Relaxed structures: PdCu2

Hydrostatic pressure was applied to PdCu2. The atoms and the lattice relaxed at each pressure.

PdCu2 (C2/m), relaxed in optPBE-vdW (VASP):
{"group": "C2/m", "cell": {"a": 8.156, "b": 3.856, "c": 5.281, "beta": 105.09}, "sites": [["Cu", "2a", 0, 0, 0], ["Cu", "2c", 0, 0, 0.5], ["Cu", "4i", 0.1698, 0.5, 0.3356], ["Pd", "4i", 0.1606, 0.5, 0.8238]]}

PdCu2 (C2/m), relaxed in r2SCAN+D3(BJ) (our DFT code):
{"group": "C2/m", "cell": {"a": 7.961, "b": 3.766, "c": 5.151, "beta": 105.05}, "sites": [["Cu", "2a", 0, 0, 0], ["Cu", "2c", 0, 0, 0.5], ["Cu", "4i", 0.1701, 0.5, 0.3365], ["Pd", "4i", 0.1603, 0.5, 0.8238]]}

PdCu2 (C2/m), relaxed in LDA (SIESTA):
{"group": "C2/m", "cell": {"a": 7.909, "b": 3.714, "c": 5.103, "beta": 105.53}, "sites": [["Cu", "2a", 0, 0, 0], ["Cu", "2c", 0, 0, 0.5], ["Cu", "4i", 0.1697, 0.5, 0.3364], ["Pd", "4i", 0.1608, 0.5, 0.8243]]}

PdCu2 (C2/m), at 2 GPa, relaxed in r2SCAN (our DFT code):
{"group": "C2/m", "cell": {"a": 7.995, "b": 3.774, "c": 5.174, "beta": 105.21}, "sites": [["Cu", "2a", 0, 0, 0], ["Cu", "2c", 0, 0, 0.5], ["Cu", "4i", 0.1701, 0.5, 0.3364], ["Pd", "4i", 0.1603, 0.5, 0.8236]]}

PdCu2 (C2/m), at 2 GPa, relaxed in PBEsol (our DFT code):
{"group": "C2/m", "cell": {"a": 7.977, "b": 3.749, "c": 5.147, "beta": 105.52}, "sites": [["Cu", "2a", 0, 0, 0], ["Cu", "2c", 0, 0, 0.5], ["Cu", "4i", 0.1699, 0.5, 0.3363], ["Pd", "4i", 0.1607, 0.5, 0.8244]]}

PdCu2 (C2/m), at 2 GPa, relaxed in r2SCAN+D3(BJ) (our DFT code):
{"group": "C2/m", "cell": {"a": 7.93, "b": 3.754, "c": 5.132, "beta": 105.03}, "sites": [["Cu", "2a", 0, 0, 0], ["Cu", "2c", 0, 0, 0.5], ["Cu", "4i", 0.1701, 0.5, 0.3367], ["Pd", "4i", 0.1603, 0.5, 0.8239]]}

PdCu2 (C2/m), at 2 GPa, relaxed in HSE06 (our DFT code):
{"group": "C2/m", "cell": {"a": 7.996, "b": 3.819, "c": 5.218, "beta": 103.97}, "sites": [["Cu", "2a", 0, 0, 0], ["Cu", "2c", 0, 0, 0.5], ["Cu", "4i", 0.1693, 0.5, 0.3349], ["Pd", "4i", 0.161, 0.5, 0.8237]]}

PdCu2 (C2/m), at 4 GPa, relaxed in r2SCAN (our DFT code):
{"group": "C2/m", "cell": {"a": 7.965, "b": 3.761, "c": 5.154, "beta": 105.19}, "sites": [["Cu", "2a", 0, 0, 0], ["Cu", "2c", 0, 0, 0.5], ["Cu", "4i", 0.1701, 0.5, 0.3365], ["Pd", "4i", 0.1603, 0.5, 0.8237]]}

PdCu2 (C2/m), at 4 GPa, relaxed in PBEsol (our DFT code):
{"group": "C2/m", "cell": {"a": 7.95, "b": 3.736, "c": 5.129, "beta": 105.52}, "sites": [["Cu", "2a", 0, 0, 0], ["Cu", "2c", 0, 0, 0.5], ["Cu", "4i", 0.1699, 0.5, 0.3364], ["Pd", "4i", 0.1607, 0.5, 0.8244]]}

PdCu2 (C2/m), at 4 GPa, relaxed in r2SCAN+D3(BJ) (our DFT code):
{"group": "C2/m", "cell": {"a": 7.904, "b": 3.741, "c": 5.115, "beta": 105.04}, "sites": [["Cu", "2a", 0, 0, 0], ["Cu", "2c", 0, 0, 0.5], ["Cu", "4i", 0.1702, 0.5, 0.3368], ["Pd", "4i", 0.1603, 0.5, 0.824]]}

PdCu2 (C2/m), at 4 GPa, relaxed in HSE06 (our DFT code):
{"group": "C2/m", "cell": {"a": 7.963, "b": 3.803, "c": 5.197, "beta": 103.97}, "sites": [["Cu", "2a", 0, 0, 0], ["Cu", "2c", 0, 0, 0.5], ["Cu", "4i", 0.1694, 0.5, 0.3351], ["Pd", "4i", 0.1609, 0.5, 0.8238]]}

PdCu2 (C2/m), at 8 GPa, relaxed in r2SCAN (our DFT code):
{"group": "C2/m", "cell": {"a": 7.915, "b": 3.736, "c": 5.12, "beta": 105.22}, "sites": [["Cu", "2a", 0, 0, 0], ["Cu", "2c", 0, 0, 0.5], ["Cu", "4i", 0.1701, 0.5, 0.3367], ["Pd", "4i", 0.1603, 0.5, 0.8239]]}

PdCu2 (C2/m), at 8 GPa, relaxed in PBEsol (our DFT code):
{"group": "C2/m", "cell": {"a": 7.9, "b": 3.713, "c": 5.096, "beta": 105.52}, "sites": [["Cu", "2a", 0, 0, 0], ["Cu", "2c", 0, 0, 0.5], ["Cu", "4i", 0.1699, 0.5, 0.3366], ["Pd", "4i", 0.1606, 0.5, 0.8245]]}

PdCu2 (C2/m), at 8 GPa, relaxed in optPBE-vdW (VASP):
{"group": "C2/m", "cell": {"a": 8.028, "b": 3.791, "c": 5.195, "beta": 105.16}, "sites": [["Cu", "2a", 0, 0, 0], ["Cu", "2c", 0, 0, 0.5], ["Cu", "4i", 0.17, 0.5, 0.3363], ["Pd", "4i", 0.1605, 0.5, 0.8241]]}

PdCu2 (C2/m), at 8 GPa, relaxed in r2SCAN+D3(BJ) (our DFT code):
{"group": "C2/m", "cell": {"a": 7.856, "b": 3.717, "c": 5.083, "beta": 105.06}, "sites": [["Cu", "2a", 0, 0, 0], ["Cu", "2c", 0, 0, 0.5], ["Cu", "4i", 0.1702, 0.5, 0.3369], ["Pd", "4i", 0.1603, 0.5, 0.8241]]}

PdCu2 (C2/m), at 8 GPa, relaxed in HSE06 (our DFT code):
{"group": "C2/m", "cell": {"a": 7.901, "b": 3.775, "c": 5.157, "beta": 103.97}, "sites": [["Cu", "2a", 0, 0, 0], ["Cu", "2c", 0, 0, 0.5], ["Cu", "4i", 0.1695, 0.5, 0.3355], ["Pd", "4i", 0.1609, 0.5, 0.824]]}

PdCu2 (C2/m), at 8 GPa, relaxed in LDA (SIESTA):
{"group": "C2/m", "cell": {"a": 7.817, "b": 3.669, "c": 5.042, "beta": 105.54}, "sites": [["Cu", "2a", 0, 0, 0], ["Cu", "2c", 0, 0, 0.5], ["Cu", "4i", 0.1698, 0.5, 0.3366], ["Pd", "4i", 0.1606, 0.5, 0.8243]]}
